Relaxed structures from a DFT study of S on Ge's site in Ge (Fd-3m)

They can include metastable forms, forms that only their symmetry keeps from distorting, and reference structures, such as a clean host or a free molecule. Many lattices were held, and may come from another functional.

A supercell with the defect (63 Ge and 1 S atoms, charge +1, net moment 1 μB), relaxed in r2SCAN:
64
Lattice="0 0 11.3609 0 -11.3609 0 11.3609 0 0" pbc="T T T"
S 0.71 -10.651 0.709
Ge 6.391 -10.651 0.709
Ge 3.557 -7.804 0.736
Ge 9.224 -7.804 0.683
Ge 0.71 -4.971 0.709
Ge 6.391 -4.971 0.709
Ge 3.558 -2.138 0.683
Ge 9.224 -2.137 0.736
Ge 4.984 -9.229 2.132
Ge 2.132 -6.377 2.132
Ge 7.812 -6.393 2.136
Ge 10.648 -3.565 2.132
Ge 4.969 -3.549 2.137
Ge 7.797 -0.713 2.132
Ge 10.608 -9.188 2.172
Ge 2.174 -0.755 2.173
Ge 9.224 -10.677 3.556
Ge 3.557 -10.625 3.557
Ge 0.737 -7.805 3.557
Ge 6.393 -7.807 3.553
Ge 3.554 -4.968 3.553
Ge 9.227 -4.974 3.553
Ge 0.683 -2.138 3.556
Ge 6.387 -2.134 3.554
Ge 2.133 -9.23 4.984
Ge 7.812 -9.224 4.967
Ge 4.972 -6.389 4.971
Ge 10.644 -6.393 4.968
Ge 7.809 -3.553 4.971
Ge 2.137 -3.549 4.968
Ge 4.969 -0.717 4.968
Ge 10.648 -0.713 4.984
Ge 0.71 -10.651 6.39
Ge 6.391 -10.651 6.39
Ge 3.554 -7.807 6.393
Ge 9.226 -7.807 6.386
Ge 0.71 -4.971 6.39
Ge 6.39 -4.971 6.39
Ge 3.554 -2.134 6.387
Ge 9.227 -2.135 6.393
Ge 4.969 -9.224 7.812
Ge 10.648 -9.229 7.796
Ge 2.138 -6.392 7.811
Ge 7.809 -6.389 7.808
Ge 4.972 -3.552 7.808
Ge 10.644 -3.548 7.812
Ge 2.133 -0.712 7.797
Ge 7.813 -0.717 7.811
Ge 3.557 -10.677 9.224
Ge 9.224 -10.625 9.223
Ge 0.683 -7.804 9.222
Ge 6.387 -7.807 9.226
Ge 3.554 -4.974 9.226
Ge 9.227 -4.967 9.226
Ge 0.738 -2.137 9.223
Ge 6.394 -2.134 9.226
Ge 2.173 -9.188 10.607
Ge 7.797 -9.229 10.648
Ge 4.969 -6.392 10.643
Ge 10.648 -6.377 10.647
Ge 2.133 -3.565 10.649
Ge 7.812 -3.549 10.643
Ge 10.608 -0.754 10.607
Ge 4.985 -0.713 10.648

A supercell with the defect (215 Ge and 1 S atoms, charge +1, net moment 1 μB), relaxed in r2SCAN:
216
Lattice="0 0 17.0413 0 -17.0413 0 17.0413 0 0" pbc="T T T"
S 0.697 -16.318 0.723
Ge 6.402 -16.333 0.709
Ge 12.059 -16.333 0.708
Ge 3.566 -13.477 0.735
Ge 9.231 -13.49 0.71
Ge 14.911 -13.491 0.672
Ge 6.395 -10.651 0.711
Ge 12.078 -10.658 0.704
Ge 0.712 -10.639 0.709
Ge 3.554 -7.81 0.71
Ge 9.234 -7.814 0.709
Ge 14.91 -7.811 0.709
Ge 0.711 -4.982 0.708
Ge 6.388 -4.968 0.708
Ge 12.071 -4.975 0.71
Ge 3.551 -2.131 0.69
Ge 9.23 -2.134 0.71
Ge 14.896 -2.146 0.734
Ge 4.989 -14.909 2.132
Ge 10.646 -14.909 2.133
Ge 7.813 -12.067 2.132
Ge 13.499 -12.078 2.136
Ge 2.137 -12.048 2.13
Ge 4.974 -9.227 2.13
Ge 10.655 -9.234 2.131
Ge 16.329 -9.225 2.133
Ge 2.131 -6.393 2.133
Ge 7.809 -6.389 2.132
Ge 13.487 -6.393 2.131
Ge 10.647 -3.554 2.13
Ge 16.329 -3.569 2.132
Ge 4.965 -3.545 2.141
Ge 7.814 -0.711 2.133
Ge 13.469 -0.716 2.129
Ge 16.298 -14.877 2.165
Ge 2.171 -0.751 2.201
Ge 12.071 -13.493 3.548
Ge 9.234 -10.651 3.55
Ge 14.914 -10.65 3.548
Ge 12.072 -7.814 3.549
Ge 9.231 -4.974 3.55
Ge 14.911 -16.37 3.551
Ge 3.566 -16.306 3.564
Ge 9.231 -16.332 3.552
Ge 0.749 -13.49 3.551
Ge 6.399 -13.485 3.556
Ge 3.56 -10.642 3.556
Ge 0.711 -7.811 3.552
Ge 6.394 -7.811 3.55
Ge 3.55 -4.973 3.551
Ge 14.905 -4.979 3.556
Ge 0.685 -2.146 3.564
Ge 6.394 -2.129 3.551
Ge 12.062 -2.14 3.556
Ge 2.137 -14.912 4.993
Ge 7.813 -14.909 4.974
Ge 13.499 -14.905 4.963
Ge 4.973 -12.067 4.975
Ge 10.651 -12.069 4.973
Ge 16.326 -12.078 4.964
Ge 2.131 -9.226 4.973
Ge 7.812 -9.229 4.971
Ge 13.489 -9.231 4.973
Ge 4.972 -6.391 4.973
Ge 10.65 -6.392 4.971
Ge 16.33 -6.392 4.974
Ge 2.138 -3.551 4.976
Ge 7.811 -3.552 4.972
Ge 13.487 -3.553 4.974
Ge 4.972 -0.717 4.976
Ge 10.647 -0.711 4.972
Ge 16.332 -0.716 4.993
Ge 0.712 -16.333 6.402
Ge 6.395 -16.33 6.39
Ge 12.078 -16.337 6.383
Ge 3.56 -13.485 6.399
Ge 9.234 -13.492 6.39
Ge 14.914 -13.493 6.391
Ge 0.717 -10.657 6.384
Ge 12.072 -10.652 6.389
Ge 6.395 -10.649 6.392
Ge 3.552 -7.809 6.393
Ge 9.232 -7.812 6.391
Ge 14.912 -7.814 6.39
Ge 0.709 -4.974 6.39
Ge 6.392 -4.971 6.391
Ge 12.07 -4.975 6.392
Ge 3.551 -2.13 6.395
Ge 9.23 -2.131 6.392
Ge 14.905 -2.14 6.399
Ge 4.974 -14.911 7.815
Ge 10.655 -14.91 7.807
Ge 16.329 -14.909 7.816
Ge 2.131 -12.068 7.815
Ge 7.812 -12.07 7.812
Ge 13.489 -12.068 7.811
Ge 4.971 -9.229 7.812
Ge 10.65 -9.23 7.811
Ge 16.33 -9.234 7.807
Ge 2.129 -6.388 7.813
Ge 7.81 -6.39 7.812
Ge 13.49 -6.392 7.812
Ge 4.971 -3.551 7.814
Ge 10.649 -3.551 7.812
Ge 16.331 -3.554 7.814
Ge 2.132 -0.711 7.818
Ge 7.808 -0.71 7.813
Ge 13.488 -0.711 7.815
Ge 3.554 -16.331 9.231
Ge 9.234 -16.333 9.227
Ge 14.91 -16.332 9.23
Ge 0.711 -13.489 9.231
Ge 6.394 -13.491 9.231
Ge 12.072 -13.492 9.227
Ge 9.232 -10.651 9.23
Ge 14.912 -10.651 9.227
Ge 3.552 -10.649 9.232
Ge 0.711 -7.814 9.228
Ge 6.392 -7.811 9.23
Ge 12.071 -7.812 9.23
Ge 3.552 -4.972 9.23
Ge 9.231 -4.971 9.23
Ge 14.911 -4.974 9.23
Ge 0.71 -2.134 9.231
Ge 6.393 -2.131 9.23
Ge 12.069 -2.131 9.231
Ge 2.131 -14.908 10.648
Ge 13.487 -14.91 10.649
Ge 10.65 -12.07 10.649
Ge 16.33 -12.068 10.649
Ge 13.49 -9.23 10.649
Ge 16.328 -0.711 10.648
Ge 7.809 -14.909 10.652
Ge 4.972 -12.069 10.651
Ge 2.129 -9.228 10.653
Ge 7.81 -9.23 10.651
Ge 4.97 -6.39 10.651
Ge 10.649 -6.39 10.651
Ge 16.329 -6.389 10.652
Ge 2.129 -3.551 10.651
Ge 13.489 -3.552 10.65
Ge 7.81 -3.55 10.651
Ge 4.971 -0.709 10.651
Ge 10.648 -0.71 10.653
Ge 0.711 -16.333 12.059
Ge 6.388 -16.334 12.073
Ge 12.071 -16.331 12.066
Ge 3.55 -13.49 12.068
Ge 9.231 -13.491 12.068
Ge 14.905 -13.486 12.062
Ge 0.709 -10.652 12.067
Ge 6.392 -10.651 12.07
Ge 12.07 -10.65 12.067
Ge 3.552 -7.811 12.069
Ge 9.231 -7.811 12.07
Ge 14.911 -7.811 12.068
Ge 0.713 -4.968 12.073
Ge 6.394 -4.974 12.067
Ge 12.071 -4.972 12.07
Ge 3.556 -2.137 12.066
Ge 9.231 -2.132 12.069
Ge 14.91 -2.13 12.067
Ge 4.965 -14.9 13.497
Ge 10.647 -14.912 13.487
Ge 16.329 -14.91 13.473
Ge 2.138 -12.065 13.491
Ge 7.811 -12.069 13.49
Ge 13.487 -12.068 13.488
Ge 4.971 -9.228 13.491
Ge 10.649 -9.229 13.49
Ge 16.331 -9.227 13.488
Ge 2.129 -6.391 13.491
Ge 7.81 -6.39 13.491
Ge 13.489 -6.391 13.489
Ge 4.972 -3.553 13.489
Ge 10.647 -3.551 13.49
Ge 16.321 -3.545 13.496
Ge 2.13 -0.709 13.478
Ge 7.81 -0.71 13.491
Ge 13.485 -0.718 13.489
Ge 3.551 -16.352 14.91
Ge 9.231 -16.332 14.907
Ge 14.896 -16.307 14.895
Ge 0.685 -13.478 14.896
Ge 6.394 -13.49 14.912
Ge 12.062 -13.486 14.901
Ge 3.551 -10.647 14.911
Ge 9.23 -10.649 14.91
Ge 14.905 -10.642 14.902
Ge 0.71 -7.811 14.907
Ge 6.393 -7.811 14.91
Ge 12.069 -7.81 14.91
Ge 3.556 -4.976 14.905
Ge 9.231 -4.973 14.91
Ge 14.91 -4.974 14.911
Ge 0.731 -2.131 14.91
Ge 6.395 -2.137 14.904
Ge 12.067 -2.131 14.91
Ge 7.814 -14.908 16.33
Ge 13.469 -14.912 16.325
Ge 2.171 -14.841 16.29
Ge 4.972 -12.065 16.324
Ge 10.647 -12.069 16.331
Ge 16.332 -12.049 16.325
Ge 2.132 -9.223 16.33
Ge 7.808 -9.228 16.332
Ge 13.488 -9.227 16.331
Ge 4.971 -6.39 16.332
Ge 10.648 -6.389 16.332
Ge 16.328 -6.394 16.33
Ge 2.13 -3.563 16.332
Ge 7.81 -3.551 16.332
Ge 13.485 -3.552 16.323
Ge 16.26 -0.752 16.289
Ge 4.984 -0.709 16.332
Ge 10.644 -0.712 16.329

A supercell with the defect (63 Ge and 1 S atoms, charge +1, net moment 1 μB), relaxed in HSE06 with r2SCAN's correction to the forces for the k-mesh:
64
Lattice="0 0 11.3504 0 -11.3504 0 11.3504 0 0" pbc="T T T"
S 0.713 -10.643 0.707
Ge 6.385 -10.642 0.709
Ge 3.554 -7.797 0.736
Ge 9.218 -7.8 0.681
Ge 0.71 -4.966 0.709
Ge 6.386 -4.967 0.709
Ge 3.554 -2.135 0.683
Ge 9.216 -2.135 0.736
Ge 4.979 -9.219 2.131
Ge 2.13 -6.369 2.132
Ge 7.806 -6.388 2.135
Ge 10.638 -3.56 2.132
Ge 4.963 -3.544 2.135
Ge 7.788 -0.712 2.132
Ge 10.604 -9.186 2.165
Ge 2.166 -0.748 2.17
Ge 9.218 -10.67 3.552
Ge 3.554 -10.614 3.554
Ge 0.738 -7.799 3.552
Ge 6.389 -7.8 3.55
Ge 3.552 -4.963 3.55
Ge 9.22 -4.971 3.55
Ge 0.682 -2.135 3.554
Ge 6.382 -2.134 3.55
Ge 2.13 -9.219 4.981
Ge 7.806 -9.215 4.963
Ge 4.967 -6.382 4.969
Ge 10.635 -6.387 4.964
Ge 2.134 -3.544 4.964
Ge 7.801 -3.549 4.968
Ge 4.963 -0.715 4.965
Ge 10.637 -0.711 4.982
Ge 0.71 -10.642 6.384
Ge 6.386 -10.641 6.383
Ge 3.552 -7.8 6.388
Ge 9.219 -7.801 6.38
Ge 0.71 -4.967 6.384
Ge 6.385 -4.966 6.384
Ge 3.551 -2.132 6.381
Ge 9.219 -2.134 6.388
Ge 4.963 -9.215 7.806
Ge 10.638 -9.219 7.791
Ge 2.134 -6.386 7.806
Ge 7.801 -6.382 7.802
Ge 4.967 -3.548 7.802
Ge 10.634 -3.544 7.806
Ge 2.129 -0.711 7.791
Ge 7.805 -0.715 7.806
Ge 3.554 -10.668 9.215
Ge 9.216 -10.615 9.215
Ge 0.682 -7.797 9.215
Ge 6.382 -7.8 9.217
Ge 3.551 -4.969 9.218
Ge 9.219 -4.963 9.217
Ge 0.736 -2.135 9.216
Ge 6.388 -2.132 9.218
Ge 2.166 -9.18 10.603
Ge 7.788 -9.219 10.639
Ge 4.963 -6.386 10.635
Ge 10.637 -6.369 10.639
Ge 2.129 -3.56 10.64
Ge 7.805 -3.544 10.635
Ge 4.978 -0.711 10.64
Ge 10.6 -0.747 10.604

A supercell with the defect (63 Ge and 1 S atoms, charge +1, net moment 1 μB), relaxed in PBEsol with r2SCAN's correction to the forces for the k-mesh:
64
Lattice="0 0 11.4023 0 -11.4023 0 11.4023 0 0" pbc="T T T"
S 0.713 -10.688 0.715
Ge 6.415 -10.691 0.712
Ge 3.567 -7.839 0.743
Ge 9.256 -7.831 0.685
Ge 0.714 -4.989 0.711
Ge 6.412 -4.986 0.712
Ge 3.575 -2.15 0.674
Ge 9.266 -2.141 0.743
Ge 5.005 -9.259 2.143
Ge 2.136 -6.398 2.142
Ge 7.837 -6.411 2.148
Ge 4.981 -3.556 2.15
Ge 10.685 -3.579 2.143
Ge 7.823 -0.712 2.142
Ge 10.639 -9.215 2.188
Ge 2.174 -0.747 2.158
Ge 3.567 -10.659 3.563
Ge 9.255 -10.717 3.573
Ge 0.74 -7.831 3.572
Ge 6.418 -7.835 3.568
Ge 3.567 -4.988 3.566
Ge 9.261 -4.993 3.567
Ge 0.683 -2.14 3.563
Ge 6.413 -2.142 3.565
Ge 2.136 -9.261 5.005
Ge 7.837 -9.254 4.991
Ge 4.987 -6.411 4.992
Ge 10.679 -6.411 4.991
Ge 2.143 -3.557 4.983
Ge 7.835 -3.563 4.991
Ge 4.983 -0.718 4.983
Ge 10.685 -0.712 5.006
Ge 0.714 -10.691 6.414
Ge 6.412 -10.69 6.416
Ge 3.566 -7.837 6.414
Ge 9.26 -7.835 6.41
Ge 0.713 -4.986 6.416
Ge 6.416 -4.991 6.411
Ge 3.572 -2.146 6.404
Ge 9.261 -2.142 6.415
Ge 4.981 -9.253 7.846
Ge 10.685 -9.259 7.824
Ge 2.143 -6.419 7.845
Ge 7.835 -6.411 7.839
Ge 4.991 -3.565 7.837
Ge 10.677 -3.556 7.846
Ge 2.143 -0.718 7.819
Ge 7.845 -0.717 7.845
Ge 3.575 -10.729 9.253
Ge 9.266 -10.66 9.262
Ge 0.683 -7.84 9.263
Ge 6.412 -7.837 9.26
Ge 3.572 -4.998 9.256
Ge 9.261 -4.988 9.26
Ge 0.751 -2.15 9.252
Ge 6.423 -2.146 9.256
Ge 7.823 -9.26 10.69
Ge 2.175 -9.244 10.655
Ge 4.983 -6.419 10.685
Ge 10.685 -6.397 10.691
Ge 2.142 -3.584 10.684
Ge 7.845 -3.557 10.685
Ge 5.01 -0.717 10.685
Ge 10.67 -0.748 10.655
